Relaxed structures: PtPdSe4

Hydrostatic pressure was applied to PtPdSe4. The atoms and the lattice relaxed at each pressure.

PtPdSe4 (P21/c), relaxed in rev-vdW-DF2 (VASP):
{"group": "P2_1/c", "cell": {"a": 5.787, "b": 5.924, "c": 7.803, "beta": 90.57}, "sites": [["Pd", "2d", 0.5, 0, 0.5], ["Pt", "2a", 0, 0, 0], ["Se", "4e", 0.1123, 0.1206, 0.5965], ["Se", "4e", 0.3877, 0.6193, 0.5959]]}

PtPdSe4 (P21/c), at 0.5 GPa, relaxed in rev-vdW-DF2 (VASP):
{"group": "P2_1/c", "cell": {"a": 5.79, "b": 5.92, "c": 7.672, "beta": 90.6}, "sites": [["Pd", "2d", 0.5, 0, 0.5], ["Pt", "2a", 0, 0, 0], ["Se", "4e", 0.1124, 0.1203, 0.5981], ["Se", "4e", 0.3878, 0.619, 0.5976]]}

PtPdSe4 (P21/c), at 1 GPa, relaxed in rev-vdW-DF2 (VASP):
{"group": "P2_1/c", "cell": {"a": 5.871, "b": 5.959, "c": 7.17, "beta": 90.79}, "sites": [["Pd", "2d", 0.5, 0, 0.5], ["Pt", "2a", 0, 0, 0], ["Se", "4e", 0.1135, 0.12, 0.6039], ["Se", "4e", 0.3864, 0.618, 0.6033]]}

PtPdSe4 (P21/c), at 1.5 GPa, relaxed in rev-vdW-DF2 (VASP):
{"group": "P2_1/c", "cell": {"a": 5.888, "b": 5.964, "c": 7.037, "beta": 90.76}, "sites": [["Pd", "2d", 0.5, 0, 0.5], ["Pt", "2a", 0, 0, 0], ["Se", "4e", 0.1139, 0.1198, 0.6063], ["Se", "4e", 0.3863, 0.6175, 0.6056]]}

PtPdSe4 (P21/c), at 2 GPa, relaxed in rev-vdW-DF2 (VASP):
{"group": "P2_1/c", "cell": {"a": 5.928, "b": 5.978, "c": 6.832, "beta": 90.75}, "sites": [["Pd", "2d", 0.5, 0, 0.5], ["Pt", "2a", 0, 0, 0], ["Se", "4e", 0.114, 0.1189, 0.6107], ["Se", "4e", 0.3857, 0.6161, 0.6096]]}
